Crystal record: Li2GeBr4 (I4/mmm)

Li2GeBr4 was built from Cs2GeBr4 (I4/mmm) by replacing Cs by Li.

How was it computed?
We optimised the atoms and lattice with plane-wave PBEsol in GPAW, keeping the symmetry. For comparison we relaxed it with the hybrid HSE06 (VASP) and the machine-learned potential PET-MAD-S 1.6.

Computing times, on virtual CPUs of a shared AMD EPYC server
Method | k-points | One run
PBEsol (GPAW) | 5×5×5 | 3.1 min on 2 CPUs
r2SCAN (VASP) | 5×5×5 | not given
MS0 (VASP) | 5×5×5 | not given
PBE0 (VASP) | 3×3×3 | not given
HSE06 (VASP) | 3×3×3 | not given
PET-MAD-S 1.6 | n/a | under 1 s on 1 CPU
One run is the wall time to compute the 7-atom cell from scratch, at fixed geometry with those k-points, plus any analysis of its bands, orbitals and charges, which differs between methods. Semilocal runs correct the energies, forces and stresses of PBE0 (VASP) and HSE06 (VASP) for a coarse k-mesh, and a single run's time leaves them out.

The cell's proportions changed by 25% as it relaxed. A machine-learned potential finds that this structure, once disturbed, distorts and gains at least 168 meV per atom. The formation energy's elemental references include the Br2 molecule. The HSE06 k-mesh is coarse, which can put its gap about 0.05 eV off.

What does the calculation predict?
Property | PBEsol | HSE06 | PET-MAD-S 1.6
Band gap (eV) | 0.98 | 1.76 | n/a
Formation energy (eV/atom) | −1.061 | −1.033 | −1.130
Volume per atom (Å³) | 28.64 | 29.98 | 29.76
Harmonic-mean electron mass (m_e) | 0.155 | 0.203 | n/a
Harmonic-mean hole mass (m_e) | 0.13 | 0.18 | n/a
Highest TO phonon at Γ (cm⁻¹) | 370 | n/a | 386

In PBEsol the gap is direct; the valence edge is mainly Br p and Ge s; the conduction edge is mainly Ge p.

What is known of its stability?
At 0 K, PBEsol finds it unstable, with imaginary vibration at the zone centre (down to 167i cm⁻¹).

Where are the atoms?
data_Li2GeBr4
_symmetry_space_group_name_H-M 'I4/mmm'
_symmetry_Int_Tables_number 139
_cell_length_a 5.383
_cell_length_b 5.383
_cell_length_c 13.838
_cell_angle_alpha 90
_cell_angle_beta 90
_cell_angle_gamma 90
loop_
_atom_site_label
_atom_site_fract_x
_atom_site_fract_y
_atom_site_fract_z
Ge1 0 0 0
Br1 0 0.5 0
Br2 0 0 0.1942
Li1 0 0 0.3682